Relaxed structures: LaPt4Au8

The amount of Ag in LaPt4Au8 was varied, by putting it in place of one Pt atom in cells of 52 and 13 atoms. In each cell the atoms and the lattice relaxed.

LaPt4Au8 (I4/mmm), relaxed in PBEsol:
{"group": "I4/mmm", "cell": {"a": 9.172, "c": 5.576}, "sites": [["Au", "8i", 0, 0.3399, 0], ["Au", "8j", 0, 0.2183, 0.5], ["La", "2a", 0, 0, 0], ["Pt", "8f", 0.25, 0.25, 0.25]]}

LaPt4Au8 (I4/mmm), relaxed in r2SCAN+SOC:
{"group": "I4/mmm", "cell": {"a": 9.218, "c": 5.638}, "sites": [["Au", "8i", 0, 0.3384, 0], ["Au", "8j", 0, 0.2185, 0.5], ["La", "2a", 0, 0, 0], ["Pt", "8f", 0.25, 0.25, 0.25]]}

LaPt4Au8 (I4/mmm), relaxed in HSE03:
{"group": "I4/mmm", "cell": {"a": 9.253, "c": 5.645}, "sites": [["Au", "8i", 0, 0.3376, 0], ["Au", "8j", 0, 0.2188, 0.5], ["La", "2a", 0, 0, 0], ["Pt", "8f", 0.25, 0.25, 0.25]]}

LaPt4Au8 (I4/mmm), relaxed in HSE06:
{"group": "I4/mmm", "cell": {"a": 9.244, "c": 5.647}, "sites": [["Au", "8i", 0, 0.3377, 0], ["Au", "8j", 0, 0.2188, 0.5], ["La", "2a", 0, 0, 0], ["Pt", "8f", 0.25, 0.25, 0.25]]}

Ag substituting for Pt in LaPt4Au8 (I4/mmm), 6.25% Ag, relaxed in r2SCAN:
{"group": "C2/m", "cell": {"a": 17.234, "b": 13.051, "c": 11.341, "beta": 130.67}, "sites": [["Ag", "2d", 0, 0.5, 0.5], ["Au", "8j", 0.0805, 0.3312, 0.7109], ["Au", "8j", 0.0805, 0.1697, 0.9568], ["Au", "8j", 0.0813, 0.1693, 0.4571], ["Au", "8j", 0.0831, 0.3318, 0.2081], ["Au", "8j", 0.1402, 0.1097, 0.7648], ["Au", "8j", 0.1402, 0.3911, 0.5144], ["Au", "8j", 0.141, 0.1093, 0.2658], ["Au", "8j", 0.1415, 0.3907, 0.0177], ["La", "4i", 0.2459, 0, 0.1173], ["La", "4i", 0.2482, 0, 0.6232], ["Pt", "2a", 0, 0, 0], ["Pt", "2b", 0, 0.5, 0], ["Pt", "2c", 0, 0, 0.5], ["Pt", "4e", 0.25, 0.25, 0], ["Pt", "4f", 0.25, 0.25, 0.5], ["Pt", "4i", 0.0002, 0, 0.2503], ["Pt", "4i", 0.0004, 0.5, 0.2478], ["Pt", "8j", 0.2486, 0.2518, 0.7495]]}

Ag substituting for Pt in LaPt4Au8 (I4/mmm), 6.25% Ag, relaxed in PBEsol:
{"group": "C2/m", "cell": {"a": 17.055, "b": 12.978, "c": 11.155, "beta": 130.42}, "sites": [["Ag", "2d", 0, 0.5, 0.5], ["Au", "8j", 0.079, 0.3293, 0.7085], ["Au", "8j", 0.0792, 0.171, 0.9553], ["Au", "8j", 0.08, 0.1703, 0.4557], ["Au", "8j", 0.0812, 0.3302, 0.2065], ["Au", "8j", 0.1405, 0.3912, 0.5151], ["Au", "8j", 0.1406, 0.1093, 0.7654], ["Au", "8j", 0.1413, 0.1089, 0.2661], ["Au", "8j", 0.1415, 0.3909, 0.0173], ["La", "4i", 0.2462, 0, 0.1183], ["La", "4i", 0.2488, 0, 0.6238], ["Pt", "2a", 0, 0, 0], ["Pt", "2b", 0, 0.5, 0], ["Pt", "2c", 0, 0, 0.5], ["Pt", "4e", 0.25, 0.25, 0], ["Pt", "4f", 0.25, 0.25, 0.5], ["Pt", "4i", 0.0001, 0, 0.2501], ["Pt", "4i", 0.0002, 0.5, 0.2482], ["Pt", "8j", 0.249, 0.2513, 0.7497]]}

Ag substituting for Pt in LaPt4Au8 (I4/mmm), 25% Ag, relaxed in r2SCAN:
{"group": "C2/m", "cell": {"a": 5.668, "b": 13.01, "c": 7.088, "beta": 111.44}, "sites": [["Ag", "2d", 0, 0.5, 0.5], ["Au", "8j", 0.1078, 0.3915, 0.217], ["Au", "8j", 0.1528, 0.1717, 0.3392], ["La", "2a", 0, 0, 0], ["Pt", "2c", 0, 0, 0.5], ["Pt", "4e", 0.25, 0.25, 0]]}

Ag substituting for Pt in LaPt4Au8 (I4/mmm), 25% Ag, relaxed in PBEsol:
{"group": "C2/m", "cell": {"a": 5.578, "b": 12.965, "c": 7.011, "beta": 111.41}, "sites": [["Ag", "2d", 0, 0.5, 0.5], ["Au", "8j", 0.1072, 0.3916, 0.2169], ["Au", "8j", 0.1547, 0.1728, 0.342], ["La", "2a", 0, 0, 0], ["Pt", "2c", 0, 0, 0.5], ["Pt", "4e", 0.25, 0.25, 0]]}

Ag substituting for Pt in LaPt4Au8 (I4/mmm), 25% Ag, relaxed in r2SCAN+SOC:
{"group": "C2/m", "cell": {"a": 5.654, "b": 13.001, "c": 7.068, "beta": 111.64}, "sites": [["Ag", "2d", 0, 0.5, 0.5], ["Au", "8j", 0.1081, 0.3915, 0.2168], ["Au", "8j", 0.1527, 0.1724, 0.3405], ["La", "2a", 0, 0, 0], ["Pt", "2c", 0, 0, 0.5], ["Pt", "4e", 0.25, 0.25, 0]]}

Ag substituting for Pt in LaPt4Au8 (I4/mmm), 25% Ag, relaxed in HSE03:
{"group": "C2/m", "cell": {"a": 5.64, "b": 13.057, "c": 7.104, "beta": 111.11}, "sites": [["Ag", "2d", 0, 0.5, 0.5], ["Au", "8j", 0.1081, 0.3914, 0.2169], ["Au", "8j", 0.1516, 0.1726, 0.3398], ["La", "2a", 0, 0, 0], ["Pt", "2c", 0, 0, 0.5], ["Pt", "4e", 0.25, 0.25, 0]]}

Ag substituting for Pt in LaPt4Au8 (I4/mmm), 25% Ag, relaxed in HSE06:
{"group": "C2/m", "cell": {"a": 5.639, "b": 13.047, "c": 7.097, "beta": 111.08}, "sites": [["Ag", "2d", 0, 0.5, 0.5], ["Au", "8j", 0.1082, 0.3914, 0.2169], ["Au", "8j", 0.1514, 0.1726, 0.3399], ["La", "2a", 0, 0, 0], ["Pt", "2c", 0, 0, 0.5], ["Pt", "4e", 0.25, 0.25, 0]]}
